Ta6V6PdPt3 (R3)

This crystal was derived from Ta3Nb3Pt2 (R32) by replacing 25% of the Pt by Pd in an ordered pattern, then replacing Nb by V.

The geometry is from r2SCAN (VASP, 500 eV cutoff) under symmetry constraints. Values from PBEsol (VASP) and the machine-learned potential MACE-MPA-0 follow a separate relaxation.

Computing times, on virtual CPUs of a shared AMD EPYC server
Method | k-points | One run
r2SCAN (VASP) | 6×6×6 | 4.3 min on 8 CPUs
PBEsol (VASP) | 6×6×6 | 2.4 min on 8 CPUs
OFR2 (VASP) | 6×6×6 | 3.1 min on 8 CPUs
MACE-MPA-0 | n/a | under 1 s on 1 CPU
One run is the wall time to compute the 16-atom cell from scratch, at fixed geometry with those k-points, plus any analysis of its bands, orbitals and charges, which differs between methods.

The density of states is a broadened average over interpolated bands, and can be 20% or more from the value at the Fermi level itself.

{"space_group": "R3 (No. 146, hexagonal axes)", "abc_angstrom": [7.039, 7.039, 17.405], "angles": [90, 90, 120], "sites": [["V", "9b", 0.2437, 0.2445, 0.2507], ["V", "9b", 0.6655, 0.0918, 0.0828], ["Ta", "9b", 0.0782, 0.4117, 0.1666], ["Ta", "9b", 0.4115, 0.0779, 0.3331], ["Pd", "3a", 0, 0, 0.1249], ["Pt", "3a", 0, 0, 0.6242], ["Pt", "3a", 0, 0, 0.3755], ["Pt", "3a", 0, 0, 0.8754]]}

Method | Formation energy (eV/atom) | Volume per atom (Å³) | Bulk modulus (GPa) | Density of states within 0.4 eV of E_F (states/eV per atom)
r2SCAN | −0.374 | 15.56 | n/a | 1.09
PBEsol | −0.353 | 15.24 | n/a | 1.17
MACE-MPA-0 | −0.368 | 15.80 | 230 | n/a

It has no band gap in r2SCAN, and the states at the Fermi level are mainly V d and Ta d.

At 0 K, MACE-MPA-0 finds no imaginary vibration at the zone centre.